Relaxed structures: Ni2AgIn

Biaxial strain was applied to Ni2AgIn in the (0001) plane. Positive strain is tensile. The atoms and the rest of the lattice relaxed, so that the only stress is the imposed one.

Ni2AgIn (P-6m2), relaxed in PBEsol (VASP):
{"group": "P-6m2", "cell": {"a": 5.004, "c": 8.753}, "sites": [["Ag", "1a", 0, 0, 0], ["Ag", "2i", "2/3", "1/3", 0.1664], ["In", "1b", 0, 0, 0.5], ["In", "1c", "1/3", "2/3", 0], ["In", "1d", "1/3", "2/3", 0.5], ["Ni", "6n", 0.166, 0.332, 0.253]]}

Ni2AgIn (P-6m2), -1.5% biaxial strain in the (0001) plane, relaxed in PBEsol (VASP):
{"group": "P-6m2", "cell": {"a": 4.928, "c": 8.866}, "sites": [["Ag", "1a", 0, 0, 0], ["Ag", "2i", "2/3", "1/3", 0.1612], ["In", "1b", 0, 0, 0.5], ["In", "1c", "1/3", "2/3", 0], ["In", "1d", "1/3", "2/3", 0.5], ["Ni", "6n", 0.1661, 0.3323, 0.2542]]}

Ni2AgIn (P-6m2), +1.5% biaxial strain in the (0001) plane, relaxed in PBEsol (VASP):
{"group": "P-6m2", "cell": {"a": 5.079, "c": 8.651}, "sites": [["Ag", "1a", 0, 0, 0], ["Ag", "2i", "2/3", "1/3", 0.1715], ["In", "1b", 0, 0, 0.5], ["In", "1c", "1/3", "2/3", 0], ["In", "1d", "1/3", "2/3", 0.5], ["Ni", "6n", 0.1659, 0.3318, 0.2522]]}

Ni2AgIn (P-6m2), +3% biaxial strain in the (0001) plane, relaxed in PBEsol (VASP):
{"group": "P-6m2", "cell": {"a": 5.154, "c": 8.557}, "sites": [["Ag", "1a", 0, 0, 0], ["Ag", "2i", "2/3", "1/3", 0.1777], ["In", "1b", 0, 0, 0.5], ["In", "1c", "1/3", "2/3", 0], ["In", "1d", "1/3", "2/3", 0.5], ["Ni", "6n", 0.1658, 0.3315, 0.2515]]}

Ni2AgIn (P-6m2), +3% biaxial strain in the (0001) plane, other dimensions held, relaxed in PBEsol (VASP):
{"group": "P-6m2", "cell": {"a": 5.154, "c": 8.753}, "sites": [["Ag", "1a", 0, 0, 0], ["Ag", "2i", "2/3", "1/3", 0.177], ["In", "1b", 0, 0, 0.5], ["In", "1c", "1/3", "2/3", 0], ["In", "1d", "1/3", "2/3", 0.5], ["Ni", "6n", 0.1658, 0.3317, 0.2517]]}
